Relaxed structures: InGaS3

In InGaS3, a fraction x of the In atoms was replaced by Al. Every composition used one cell of 10 atoms with 2 of these sites, and the atoms and the lattice relaxed.

AlGaS3 (R3c), relaxed in PBEsol (GPAW):
{"group": "R3c", "cell": {"a": 6.089, "c": 16.468}, "sites": [["Al", "6a", 0, 0, 0.3488], ["Ga", "6a", 0, 0, 0.146], ["S", "18b", 0.0348, 0.3592, 0.9184]]}
